Relaxed structures: LaYScGaC

Biaxial strain was applied to LaYScGaC in the (001) plane. Positive strain is tensile. Indices refer to the conventional cell of the ordered crystal (Pmmm). The atoms and the rest of the lattice relaxed, so that the only stress is the imposed one.

LaYScGaC (Pmmm), relaxed in r2SCAN (VASP):
{"group": "Pmmm", "cell": {"a": 4.536, "b": 5.004, "c": 15.125}, "sites": [["C", "1b", 0.5, 0, 0], ["C", "2s", 0.5, 0, 0.3188], ["Ga", "1g", 0, 0.5, 0.5], ["Ga", "2r", 0, 0.5, 0.1592], ["La", "1d", 0.5, 0, 0.5], ["La", "2t", 0.5, 0.5, 0.3358], ["Sc", "1a", 0, 0, 0], ["Sc", "2q", 0, 0, 0.3132], ["Y", "1f", 0.5, 0.5, 0], ["Y", "2s", 0.5, 0, 0.1599]]}

LaYScGaC (Pmmm), relaxed in PBEsol (GPAW):
{"group": "Pmmm", "cell": {"a": 4.484, "b": 4.917, "c": 14.974}, "sites": [["C", "1b", 0.5, 0, 0], ["C", "2s", 0.5, 0, 0.3181], ["Ga", "1g", 0, 0.5, 0.5], ["Ga", "2r", 0, 0.5, 0.1597], ["La", "1d", 0.5, 0, 0.5], ["La", "2t", 0.5, 0.5, 0.3379], ["Sc", "1a", 0, 0, 0], ["Sc", "2q", 0, 0, 0.3132], ["Y", "1f", 0.5, 0.5, 0], ["Y", "2s", 0.5, 0, 0.16]]}

LaYScGaC (Pmmm), -1.6% biaxial strain in the (001) plane, relaxed in r2SCAN (VASP):
{"group": "Pmmm", "cell": {"a": 4.464, "b": 4.923, "c": 15.269}, "sites": [["C", "1b", 0.5, 0, 0], ["C", "2s", 0.5, 0, 0.3163], ["Ga", "1g", 0, 0.5, 0.5], ["Ga", "2r", 0, 0.5, 0.1589], ["La", "1d", 0.5, 0, 0.5], ["La", "2t", 0.5, 0.5, 0.3387], ["Sc", "1a", 0, 0, 0], ["Sc", "2q", 0, 0, 0.3099], ["Y", "1f", 0.5, 0.5, 0], ["Y", "2s", 0.5, 0, 0.1592]]}

LaYScGaC (Pmmm), -1.6% biaxial strain in the (001) plane, relaxed in PBEsol (GPAW):
{"group": "Pmmm", "cell": {"a": 4.412, "b": 4.838, "c": 15.111}, "sites": [["C", "1b", 0.5, 0, 0], ["C", "2s", 0.5, 0, 0.3158], ["Ga", "1g", 0, 0.5, 0.5], ["Ga", "2r", 0, 0.5, 0.1594], ["La", "1d", 0.5, 0, 0.5], ["La", "2t", 0.5, 0.5, 0.3406], ["Sc", "1a", 0, 0, 0], ["Sc", "2q", 0, 0, 0.3105], ["Y", "1f", 0.5, 0.5, 0], ["Y", "2s", 0.5, 0, 0.1594]]}

LaYScGaC (Pmmm), -0.8% biaxial strain in the (001) plane, relaxed in r2SCAN (VASP):
{"group": "Pmmm", "cell": {"a": 4.5, "b": 4.963, "c": 15.19}, "sites": [["C", "1b", 0.5, 0, 0], ["C", "2s", 0.5, 0, 0.3178], ["Ga", "1g", 0, 0.5, 0.5], ["Ga", "2r", 0, 0.5, 0.1593], ["La", "1d", 0.5, 0, 0.5], ["La", "2t", 0.5, 0.5, 0.3372], ["Sc", "1a", 0, 0, 0], ["Sc", "2q", 0, 0, 0.3118], ["Y", "1f", 0.5, 0.5, 0], ["Y", "2s", 0.5, 0, 0.1596]]}

LaYScGaC (Pmmm), -0.8% biaxial strain in the (001) plane, relaxed in PBEsol (GPAW):
{"group": "Pmmm", "cell": {"a": 4.448, "b": 4.877, "c": 15.043}, "sites": [["C", "1b", 0.5, 0, 0], ["C", "2s", 0.5, 0, 0.3169], ["Ga", "1g", 0, 0.5, 0.5], ["Ga", "2r", 0, 0.5, 0.1596], ["La", "1d", 0.5, 0, 0.5], ["La", "2t", 0.5, 0.5, 0.3393], ["Sc", "1a", 0, 0, 0], ["Sc", "2q", 0, 0, 0.3117], ["Y", "1f", 0.5, 0.5, 0], ["Y", "2s", 0.5, 0, 0.1597]]}

LaYScGaC (Pmmm), +0.8% biaxial strain in the (001) plane, relaxed in r2SCAN (VASP):
{"group": "Pmmm", "cell": {"a": 4.572, "b": 5.043, "c": 15.06}, "sites": [["C", "1b", 0.5, 0, 0], ["C", "2s", 0.5, 0, 0.3198], ["Ga", "1g", 0, 0.5, 0.5], ["Ga", "2r", 0, 0.5, 0.1589], ["La", "1d", 0.5, 0, 0.5], ["La", "2t", 0.5, 0.5, 0.3344], ["Sc", "1a", 0, 0, 0], ["Sc", "2q", 0, 0, 0.3149], ["Y", "1f", 0.5, 0.5, 0], ["Y", "2s", 0.5, 0, 0.1601]]}

LaYScGaC (Pmmm), +0.8% biaxial strain in the (001) plane, relaxed in PBEsol (GPAW):
{"group": "Pmmm", "cell": {"a": 4.52, "b": 4.956, "c": 14.914}, "sites": [["C", "1b", 0.5, 0, 0], ["C", "2s", 0.5, 0, 0.3192], ["Ga", "1g", 0, 0.5, 0.5], ["Ga", "2r", 0, 0.5, 0.1597], ["La", "1d", 0.5, 0, 0.5], ["La", "2t", 0.5, 0.5, 0.3365], ["Sc", "1a", 0, 0, 0], ["Sc", "2q", 0, 0, 0.3146], ["Y", "1f", 0.5, 0.5, 0], ["Y", "2s", 0.5, 0, 0.1603]]}

LaYScGaC (Pmmm), +1.6% biaxial strain in the (001) plane, relaxed in r2SCAN (VASP):
{"group": "Pmmm", "cell": {"a": 4.609, "b": 5.083, "c": 15.004}, "sites": [["C", "1b", 0.5, 0, 0], ["C", "2s", 0.5, 0, 0.3211], ["Ga", "1g", 0, 0.5, 0.5], ["Ga", "2r", 0, 0.5, 0.1587], ["La", "1d", 0.5, 0, 0.5], ["La", "2t", 0.5, 0.5, 0.333], ["Sc", "1a", 0, 0, 0], ["Sc", "2q", 0, 0, 0.3167], ["Y", "1f", 0.5, 0.5, 0], ["Y", "2s", 0.5, 0, 0.1604]]}

LaYScGaC (Pmmm), +1.6% biaxial strain in the (001) plane, relaxed in PBEsol (GPAW):
{"group": "Pmmm", "cell": {"a": 4.556, "b": 4.995, "c": 14.858}, "sites": [["C", "1b", 0.5, 0, 0], ["C", "2s", 0.5, 0, 0.3202], ["Ga", "1g", 0, 0.5, 0.5], ["Ga", "2r", 0, 0.5, 0.1596], ["La", "1d", 0.5, 0, 0.5], ["La", "2t", 0.5, 0.5, 0.3353], ["Sc", "1a", 0, 0, 0], ["Sc", "2q", 0, 0, 0.3159], ["Y", "1f", 0.5, 0.5, 0], ["Y", "2s", 0.5, 0, 0.1606]]}

LaYScGaC (Pmmm), +1.6% biaxial strain in the (001) plane, other dimensions held, relaxed in r2SCAN (VASP):
{"group": "Pmmm", "cell": {"a": 4.609, "b": 5.083, "c": 15.124}, "sites": [["C", "1b", 0.5, 0, 0], ["C", "2s", 0.5, 0, 0.3202], ["Ga", "1g", 0, 0.5, 0.5], ["Ga", "2r", 0, 0.5, 0.1589], ["La", "1d", 0.5, 0, 0.5], ["La", "2t", 0.5, 0.5, 0.3334], ["Sc", "1a", 0, 0, 0], ["Sc", "2q", 0, 0, 0.3157], ["Y", "1f", 0.5, 0.5, 0], ["Y", "2s", 0.5, 0, 0.1602]]}

LaYScGaC (Pmmm), +1.6% biaxial strain in the (001) plane, other dimensions held, relaxed in PBEsol (GPAW):
{"group": "Pmmm", "cell": {"a": 4.556, "b": 4.995, "c": 14.974}, "sites": [["C", "1b", 0.5, 0, 0], ["C", "2s", 0.5, 0, 0.3195], ["Ga", "1g", 0, 0.5, 0.5], ["Ga", "2r", 0, 0.5, 0.1595], ["La", "1d", 0.5, 0, 0.5], ["La", "2t", 0.5, 0.5, 0.3355], ["Sc", "1a", 0, 0, 0], ["Sc", "2q", 0, 0, 0.3151], ["Y", "1f", 0.5, 0.5, 0], ["Y", "2s", 0.5, 0, 0.1603]]}
